Relaxed structures: NbMoCN

In NbMoCN, every Mo atom was replaced by Ti, Cr or W. Each began in the structure of NbMoCN, and the atoms and the lattice relaxed within its symmetry.

NbCrCN (P3m1), held on the lattice of NbMoCN, relaxed in PBEsol (VASP) (doubtful):
{"group": "P3m1", "cell": {"a": 2.906, "c": 5.746}, "sites": [["C", "1a", 0, 0, 0.7771], ["Cr", "1c", "2/3", "1/3", 0.9941], ["N", "1b", "1/3", "2/3", 0.2352], ["Nb", "1c", "2/3", "1/3", 0.4936]]}
